Crystal record: Ni2CuSn (P3m1)

The starting structure is that of Ni3Sn (Fm-3m), with 1/3 of the Ni replaced by Cu in one ordered arrangement.

How was it computed?
The geometry is from PBE (420 eV cutoff) under symmetry constraints. Values from the machine-learned potential MACE-MPA-0 and r2SCAN follow a separate relaxation.

Computing times, on virtual CPUs of a shared Intel Xeon (Granite Rapids) server
Method | k-points | One run
PBE | 9×9×3 | 3 min on 1 CPU
r2SCAN | 9×9×3 | 2.3 min on 1 CPU
MACE-MPA-0 | n/a | under 1 s on 1 CPU
One run is the wall time to compute the 12-atom cell from scratch, at fixed geometry with those k-points, plus any analysis of its bands, orbitals and charges, which differs between methods.

A machine-learned potential finds that this structure, once disturbed, distorts and gains at least 19 meV per atom. The density of states is a broadened average over interpolated bands, and can be 20% or more from the value at the Fermi level itself. The properties listed below are for a state with no moment on Ni.

Where are the atoms?
The crystal is trigonal (P3m1). Its primitive cell in extended XYZ format, in Å:
12
Lattice="-2.1198 3.6716 0 -2.1198 -3.6716 0 0 0 10.4013" pbc="T T T"
Ni -2.12 1.224 9.524
Ni -2.12 -1.224 6.015
Ni -2.12 1.224 4.294
Ni -2.12 1.224 1.723
Ni 0 0 2.674
Ni -2.12 -1.224 0.824
Cu -2.12 -1.224 8.65
Cu 0 0 7.876
Cu 0 0 5.223
Sn 0 0 0.114
Sn -2.12 1.224 6.882
Sn -2.12 -1.224 3.408

What does the calculation predict?
Property | Method and value
Formation energy (eV/atom) | PBE gives −0.096, MACE-MPA-0 gives −0.106
Volume per atom (Å³) | PBE gives 13.49, MACE-MPA-0 gives 13.38, r2SCAN gives 12.99
Density of states within 0.4 eV of E_F (states/eV per atom) | PBE gives 0.59, r2SCAN gives 0.54

It has no band gap in PBE, and the states at the Fermi level are mainly Ni d.

What is known of its stability?
At 0 K, MACE-MPA-0 finds almost no stiffness against one strain.